Computed properties of Sc6IrSb2 (P-62m)

The starting structure is a calculated one, made by putting other elements into a structure from the Materials Project or the Crystallography Open Database and relaxing it with the learned potential PET-OMat.

Structure relaxed by r2SCAN in our DFT code. Also run on that structure: the hybrid HSE06 (our DFT code). Relaxed separately: PBEsol (our DFT code) and the machine-learned potential PET-OMAD-S.

Computing times, on virtual CPUs of a shared AMD EPYC server
Method | k-points | One run
r2SCAN (our DFT code) | 5×5×9 | 58 s on 1 CPU
r2SCAN (VASP) | 5×5×9 | not given
PBEsol (our DFT code) | 5×5×9 | 34 s on 1 CPU
r2SCAN+SOC (our DFT code) | 5×5×9 | 65 s on 2 CPUs
rMS-RPBEl (VASP) | 5×5×9 | not given
HSE06 (our DFT code) | 5×5×9 | 52 s on 8 CPUs
HSE12 (our DFT code) | 5×5×9 | 66 s on 8 CPUs
PET-OMAD-S | n/a | under 1 s on 1 CPU
One run is the wall time to compute the 9-atom cell from scratch, at fixed geometry with those k-points, plus any analysis of its bands, orbitals and charges, which differs between methods.

HSE06 tends to make a metal's bands too wide and its moments too large, so a GGA is often nearer to measurement. The density of states is a broadened average over interpolated bands, and can be 20% or more from the value at the Fermi level itself.

data_Sc6IrSb2
_symmetry_space_group_name_H-M 'P-62m'
_symmetry_Int_Tables_number 189
_cell_length_a 7.677
_cell_length_b 7.677
_cell_length_c 3.941
_cell_angle_alpha 90
_cell_angle_beta 90
_cell_angle_gamma 120
loop_
_atom_site_label
_atom_site_fract_x
_atom_site_fract_y
_atom_site_fract_z
Sc1 0 0.6115 0
Sc2 0 0.2395 0.5
Sb1 0.3333 0.6667 0.5
Ir1 0 0 0

Property | Method and value
Formation energy (eV/atom) | r2SCAN gives −0.897, PBEsol gives −0.817, PET-OMAD-S gives −0.837
Volume per atom (Å³) | r2SCAN gives 22.35, PBEsol gives 21.62, PET-OMAD-S gives 21.57
Bulk modulus (GPa) | PBEsol gives 85, PET-OMAD-S gives 79
Density of states at E_F (states/eV per atom) | r2SCAN gives 1.12, HSE06 gives 0.82, PBEsol gives 1.22
Shear modulus (GPa) | PBEsol gives 40, PET-OMAD-S gives 39
Debye temperature from elasticity (K) | PBEsol gives 306, PET-OMAD-S gives 303
Highest phonon at Γ (cm⁻¹) | PBEsol gives 276, PET-OMAD-S gives 270

It has no band gap in r2SCAN, and the states at the Fermi level are mainly Sc d. It has none in HSE06 or HSE12 either.

At 0 K, PBEsol finds no imaginary vibration at the zone centre.